Relaxed structures: TaAl3

In TaAl3, one Ta atom in 9 was replaced by Pd, La or Re. All runs used one cell of 36 atoms, in which the atoms and the lattice relaxed.

Pd substituting for Ta in TaAl3 (I4/mmm), 1 in 9, relaxed in r2SCAN:
{"group": "I4/mmm", "cell": {"a": 11.542, "c": 8.445}, "sites": [["Al", "2b", 0, 0, 0.5], ["Al", "4d", 0, 0.5, 0.25], ["Al", "8h", 0.1644, 0.1644, 0], ["Al", "8j", 0, 0.3331, 0.5], ["Al", "16k", 0.1667, 0.3333, 0.25], ["Al", "16n", 0, 0.1685, 0.249], ["Pd", "2a", 0, 0, 0], ["Ta", "8h", 0.165, 0.165, 0.5], ["Ta", "8i", 0, 0.3351, 0]]}

Pd substituting for Ta in TaAl3 (I4/mmm), 1 in 9, relaxed in PBEsol:
{"group": "I4/mmm", "cell": {"a": 11.526, "c": 8.439}, "sites": [["Al", "2b", 0, 0, 0.5], ["Al", "4d", 0, 0.5, 0.25], ["Al", "8h", 0.1642, 0.1642, 0], ["Al", "8j", 0, 0.3331, 0.5], ["Al", "16k", 0.1667, 0.3333, 0.25], ["Al", "16n", 0, 0.1685, 0.2489], ["Pd", "2a", 0, 0, 0], ["Ta", "8h", 0.165, 0.165, 0.5], ["Ta", "8i", 0, 0.3352, 0]]}

Pd substituting for Ta in TaAl3 (I4/mmm), 1 in 9, relaxed in HSE06:
{"group": "I4/mmm", "cell": {"a": 11.544, "c": 8.471}, "sites": [["Al", "2b", 0, 0, 0.5], ["Al", "4d", 0, 0.5, 0.25], ["Al", "8h", 0.1644, 0.1644, 0], ["Al", "8j", 0, 0.3331, 0.5], ["Al", "16k", 0.1667, 0.3333, 0.25], ["Al", "16n", 0, 0.1685, 0.2495], ["Pd", "2a", 0, 0, 0], ["Ta", "8h", 0.1649, 0.1649, 0.5], ["Ta", "8i", 0, 0.3348, 0]]}

La substituting for Ta in TaAl3 (I4/mmm), 1 in 9, relaxed in r2SCAN:
{"group": "I4/mmm", "cell": {"a": 11.633, "c": 8.636}, "sites": [["Al", "2b", 0, 0, 0.5], ["Al", "4d", 0, 0.5, 0.25], ["Al", "8h", 0.1723, 0.1723, 0], ["Al", "8j", 0, 0.3337, 0.5], ["Al", "16k", 0.1665, 0.3335, 0.25], ["Al", "16n", 0, 0.1722, 0.2574], ["La", "2a", 0, 0, 0], ["Ta", "8h", 0.1663, 0.1663, 0.5], ["Ta", "8i", 0, 0.3338, 0]]}

La substituting for Ta in TaAl3 (I4/mmm), 1 in 9, relaxed in PBEsol:
{"group": "I4/mmm", "cell": {"a": 11.611, "c": 8.625}, "sites": [["Al", "2b", 0, 0, 0.5], ["Al", "4d", 0, 0.5, 0.25], ["Al", "8h", 0.1722, 0.1722, 0], ["Al", "8j", 0, 0.3337, 0.5], ["Al", "16k", 0.1665, 0.3335, 0.25], ["Al", "16n", 0, 0.172, 0.257], ["La", "2a", 0, 0, 0], ["Ta", "8h", 0.1663, 0.1663, 0.5], ["Ta", "8i", 0, 0.3338, 0]]}

La substituting for Ta in TaAl3 (I4/mmm), 1 in 9, relaxed in HSE06:
{"group": "I4/mmm", "cell": {"a": 11.629, "c": 8.668}, "sites": [["Al", "2b", 0, 0, 0.5], ["Al", "4d", 0, 0.5, 0.25], ["Al", "8h", 0.1724, 0.1724, 0], ["Al", "8j", 0, 0.3335, 0.5], ["Al", "16k", 0.1666, 0.3334, 0.25], ["Al", "16n", 0, 0.172, 0.2576], ["La", "2a", 0, 0, 0], ["Ta", "8h", 0.1663, 0.1663, 0.5], ["Ta", "8i", 0, 0.3337, 0]]}

Re substituting for Ta in TaAl3 (I4/mmm), 1 in 9, relaxed in r2SCAN:
{"group": "I4/mmm", "cell": {"a": 11.496, "c": 8.448}, "sites": [["Al", "2b", 0, 0, 0.5], ["Al", "4d", 0, 0.5, 0.25], ["Al", "8h", 0.1645, 0.1645, 0], ["Al", "8j", 0, 0.3334, 0.5], ["Al", "16k", 0.1668, 0.3332, 0.25], ["Al", "16n", 0, 0.1667, 0.2489], ["Re", "2a", 0, 0, 0], ["Ta", "8h", 0.1659, 0.1659, 0.5], ["Ta", "8i", 0, 0.3334, 0]]}

Re substituting for Ta in TaAl3 (I4/mmm), 1 in 9, relaxed in PBEsol:
{"group": "I4/mmm", "cell": {"a": 11.479, "c": 8.444}, "sites": [["Al", "2b", 0, 0, 0.5], ["Al", "4d", 0, 0.5, 0.25], ["Al", "8h", 0.1644, 0.1644, 0], ["Al", "8j", 0, 0.3333, 0.5], ["Al", "16k", 0.1668, 0.3332, 0.25], ["Al", "16n", 0, 0.1667, 0.2488], ["Re", "2a", 0, 0, 0], ["Ta", "8h", 0.1659, 0.1659, 0.5], ["Ta", "8i", 0, 0.3337, 0]]}

Re substituting for Ta in TaAl3 (I4/mmm), 1 in 9, relaxed in r2SCAN+SOC:
{"group": "I4/mmm", "cell": {"a": 11.496, "c": 8.443}, "sites": [["Al", "2b", 0, 0, 0.5], ["Al", "4d", 0, 0.5, 0.25], ["Al", "8h", 0.1645, 0.1645, 0], ["Al", "8j", 0, 0.3334, 0.5], ["Al", "16k", 0.1668, 0.3332, 0.25], ["Al", "16n", 0, 0.1667, 0.2489], ["Re", "2a", 0, 0, 0], ["Ta", "8h", 0.1659, 0.1659, 0.5], ["Ta", "8i", 0, 0.3334, 0]]}

Re substituting for Ta in TaAl3 (I4/mmm), 1 in 9, relaxed in HSE06:
{"group": "I4/mmm", "cell": {"a": 11.492, "c": 8.469}, "sites": [["Al", "2b", 0, 0, 0.5], ["Al", "4d", 0, 0.5, 0.25], ["Al", "8h", 0.1645, 0.1645, 0], ["Al", "8j", 0, 0.3335, 0.5], ["Al", "16k", 0.1668, 0.3332, 0.25], ["Al", "16n", 0, 0.1667, 0.2492], ["Re", "2a", 0, 0, 0], ["Ta", "8h", 0.166, 0.166, 0.5], ["Ta", "8i", 0, 0.3329, 0]]}
